Relaxed structures: LaTiPO

In LaTiPO, one P atom in 8 was replaced by S, As or Se. All runs used one cell of 32 atoms, in which the atoms and the lattice relaxed.

LaTiPO (P4/nmm), relaxed in HSE06:
{"group": "P4/nmm", "origin": 2, "cell": {"a": 4.083, "c": 8.976}, "sites": [["La", "2c", 0.25, 0.25, 0.3664], ["O", "2b", 0.25, 0.75, 0.5], ["P", "2c", 0.25, 0.25, 0.8464], ["Ti", "2a", 0.25, 0.75, 0]]}

LaTiPO (P4/nmm), relaxed in HSEsol:
{"group": "P4/nmm", "origin": 2, "cell": {"a": 4.05, "c": 8.884}, "sites": [["La", "2c", 0.25, 0.25, 0.3657], ["O", "2b", 0.25, 0.75, 0.5], ["P", "2c", 0.25, 0.25, 0.8452], ["Ti", "2a", 0.25, 0.75, 0]]}

S substituting for P in LaTiPO (P4/nmm), 1 in 8, relaxed in r2SCAN:
{"group": "I4mm", "cell": {"a": 8.167, "c": 17.997}, "sites": [["La", "2a", 0, 0, 0.1831], ["La", "2a", 0, 0, 0.6809], ["La", "4b", 0, 0.5, 0.1826], ["La", "8c", 0.2483, 0.2483, 0.8169], ["O", "8d", 0, 0.2501, 0.7496], ["O", "8d", 0, 0.2504, 0.251], ["P", "2a", 0, 0, 0.9196], ["P", "4b", 0, 0.5, 0.4257], ["P", "8c", 0.2494, 0.2494, 0.578], ["S", "2a", 0, 0, 0.4174], ["Ti", "8d", 0, 0.2452, 0.5], ["Ti", "8d", 0, 0.248, 0.0002]]}

S substituting for P in LaTiPO (P4/nmm), 1 in 8, relaxed in PBEsol:
{"group": "I4mm", "cell": {"a": 8.088, "c": 17.712}, "sites": [["La", "2a", 0, 0, 0.1821], ["La", "2a", 0, 0, 0.6805], ["La", "4b", 0, 0.5, 0.1818], ["La", "8c", 0.2488, 0.2488, 0.8175], ["O", "8d", 0, 0.2499, 0.7498], ["O", "8d", 0, 0.2501, 0.2507], ["P", "2a", 0, 0, 0.92], ["P", "4b", 0, 0.5, 0.4228], ["P", "8c", 0.2493, 0.2493, 0.5794], ["S", "2a", 0, 0, 0.418], ["Ti", "8d", 0, 0.2464, 0.5], ["Ti", "8d", 0, 0.2495, 0.0002]]}

S substituting for P in LaTiPO (P4/nmm), 1 in 8, relaxed in HSE06:
{"group": "I4mm", "cell": {"a": 8.135, "c": 17.98}, "sites": [["La", "2a", 0, 0, 0.1834], ["La", "2a", 0, 0, 0.6812], ["La", "4b", 0, 0.5, 0.1828], ["La", "8c", 0.248, 0.248, 0.8167], ["O", "8d", 0, 0.2505, 0.7493], ["O", "8d", 0, 0.2509, 0.2511], ["P", "2a", 0, 0, 0.9167], ["P", "4b", 0, 0.5, 0.4284], ["P", "8c", 0.2493, 0.2493, 0.5776], ["S", "2a", 0, 0, 0.4162], ["Ti", "8d", 0, 0.2434, 0.5], ["Ti", "8d", 0, 0.2452, 0.0003]]}

S substituting for P in LaTiPO (P4/nmm), 1 in 8, relaxed in HSEsol:
{"group": "I4mm", "cell": {"a": 8.07, "c": 17.797}, "sites": [["La", "2a", 0, 0, 0.1828], ["La", "2a", 0, 0, 0.681], ["La", "4b", 0, 0.5, 0.1823], ["La", "8c", 0.2483, 0.2483, 0.8172], ["O", "8d", 0, 0.2507, 0.7495], ["O", "8d", 0, 0.2508, 0.251], ["P", "2a", 0, 0, 0.9163], ["P", "4b", 0, 0.5, 0.428], ["P", "8c", 0.2492, 0.2492, 0.5781], ["S", "2a", 0, 0, 0.4156], ["Ti", "8d", 0, 0.2433, 0.4998], ["Ti", "8d", 0, 0.2453, 0.0003]]}

As substituting for P in LaTiPO (P4/nmm), 1 in 8, relaxed in r2SCAN:
{"group": "I4mm", "cell": {"a": 8.211, "c": 18.017}, "sites": [["As", "2a", 0, 0, 0.415], ["La", "2a", 0, 0, 0.1836], ["La", "2a", 0, 0, 0.6827], ["La", "4b", 0, 0.5, 0.183], ["La", "8c", 0.2497, 0.2497, 0.8165], ["O", "8d", 0, 0.25, 0.7498], ["O", "8d", 0, 0.251, 0.2497], ["P", "2a", 0, 0, 0.9224], ["P", "4b", 0, 0.5, 0.425], ["P", "8c", 0.2494, 0.2494, 0.0775], ["Ti", "8d", 0, 0.2489, 0.0004], ["Ti", "8d", 0, 0.2503, 0.5012]]}

As substituting for P in LaTiPO (P4/nmm), 1 in 8, relaxed in PBEsol:
{"group": "I4mm", "cell": {"a": 8.132, "c": 17.709}, "sites": [["As", "2a", 0, 0, 0.4142], ["La", "2a", 0, 0, 0.1829], ["La", "2a", 0, 0, 0.682], ["La", "4b", 0, 0.5, 0.1823], ["La", "8c", 0.2496, 0.2496, 0.8171], ["O", "8d", 0, 0.2499, 0.7497], ["O", "8d", 0, 0.2509, 0.2497], ["P", "2a", 0, 0, 0.9213], ["P", "4b", 0, 0.5, 0.4231], ["P", "8c", 0.2494, 0.2494, 0.079], ["Ti", "8d", 0, 0.2492, 0.0004], ["Ti", "8d", 0, 0.2509, 0.5013]]}

As substituting for P in LaTiPO (P4/nmm), 1 in 8, relaxed in HSE06:
{"group": "I4mm", "cell": {"a": 8.175, "c": 18.005}, "sites": [["As", "2a", 0, 0, 0.4139], ["La", "2a", 0, 0, 0.1839], ["La", "2a", 0, 0, 0.683], ["La", "4b", 0, 0.5, 0.1832], ["La", "8c", 0.2498, 0.2498, 0.8163], ["O", "8d", 0, 0.2502, 0.7499], ["O", "8d", 0, 0.2513, 0.2496], ["P", "2a", 0, 0, 0.9217], ["P", "4b", 0, 0.5, 0.4266], ["P", "8c", 0.2494, 0.2494, 0.0772], ["Ti", "8d", 0, 0.2481, 0.0003], ["Ti", "8d", 0, 0.2492, 0.5012]]}

As substituting for P in LaTiPO (P4/nmm), 1 in 8, relaxed in HSEsol:
{"group": "I4mm", "cell": {"a": 8.11, "c": 17.816}, "sites": [["As", "2a", 0, 0, 0.4136], ["La", "2a", 0, 0, 0.1835], ["La", "2a", 0, 0, 0.6826], ["La", "4b", 0, 0.5, 0.1827], ["La", "8c", 0.2497, 0.2497, 0.8167], ["O", "8d", 0, 0.2502, 0.7498], ["O", "8d", 0, 0.2512, 0.2496], ["P", "2a", 0, 0, 0.9211], ["P", "4b", 0, 0.5, 0.4259], ["P", "8c", 0.2493, 0.2493, 0.0778], ["Ti", "8d", 0, 0.2481, 0.0003], ["Ti", "8d", 0, 0.2493, 0.5012]]}

Se substituting for P in LaTiPO (P4/nmm), 1 in 8, relaxed in r2SCAN:
{"group": "I4mm", "cell": {"a": 8.183, "c": 18.054}, "sites": [["La", "2a", 0, 0, 0.1835], ["La", "2a", 0, 0, 0.6805], ["La", "4b", 0, 0.5, 0.1826], ["La", "8c", 0.2477, 0.2477, 0.8163], ["O", "8d", 0, 0.2497, 0.7492], ["O", "8d", 0, 0.2512, 0.2506], ["P", "2a", 0, 0, 0.9202], ["P", "4b", 0, 0.5, 0.4267], ["P", "8c", 0.2497, 0.2497, 0.0784], ["Se", "2a", 0, 0, 0.4102], ["Ti", "8d", 0, 0.2469, 0.5016], ["Ti", "8d", 0, 0.2479, 0.0006]]}

Se substituting for P in LaTiPO (P4/nmm), 1 in 8, relaxed in PBEsol:
{"group": "I4mm", "cell": {"a": 8.101, "c": 17.767}, "sites": [["La", "2a", 0, 0, 0.1828], ["La", "2a", 0, 0, 0.6801], ["La", "4b", 0, 0.5, 0.1819], ["La", "8c", 0.248, 0.248, 0.817], ["O", "8d", 0, 0.2495, 0.7494], ["O", "8d", 0, 0.2509, 0.2505], ["P", "2a", 0, 0, 0.9206], ["P", "4b", 0, 0.5, 0.4235], ["P", "8c", 0.2497, 0.2497, 0.0798], ["Se", "2a", 0, 0, 0.4103], ["Ti", "8d", 0, 0.2483, 0.5017], ["Ti", "8d", 0, 0.2495, 0.0005]]}

Se substituting for P in LaTiPO (P4/nmm), 1 in 8, relaxed in HSE06:
{"group": "I4mm", "cell": {"a": 8.15, "c": 18.035}, "sites": [["La", "2a", 0, 0, 0.1838], ["La", "2a", 0, 0, 0.6809], ["La", "4b", 0, 0.5, 0.1828], ["La", "8c", 0.2474, 0.2474, 0.8161], ["O", "8d", 0, 0.2502, 0.749], ["O", "8d", 0, 0.2517, 0.2508], ["P", "2a", 0, 0, 0.9173], ["P", "4b", 0, 0.5, 0.4295], ["P", "8c", 0.25, 0.25, 0.0781], ["Se", "2a", 0, 0, 0.4092], ["Ti", "8d", 0, 0.2451, 0.0008], ["Ti", "8d", 0, 0.2452, 0.5014]]}

Se substituting for P in LaTiPO (P4/nmm), 1 in 8, relaxed in HSEsol:
{"group": "I4mm", "cell": {"a": 8.086, "c": 17.846}, "sites": [["La", "2a", 0, 0, 0.1835], ["La", "2a", 0, 0, 0.6807], ["La", "4b", 0, 0.5, 0.1824], ["La", "8c", 0.2475, 0.2475, 0.8166], ["O", "8d", 0, 0.2502, 0.749], ["O", "8d", 0, 0.2516, 0.2508], ["P", "2a", 0, 0, 0.9169], ["P", "4b", 0, 0.5, 0.4288], ["P", "8c", 0.2499, 0.2499, 0.5786], ["Se", "2a", 0, 0, 0.4087], ["Ti", "8d", 0, 0.2453, 0.5013], ["Ti", "8d", 0, 0.2454, 0.0007]]}
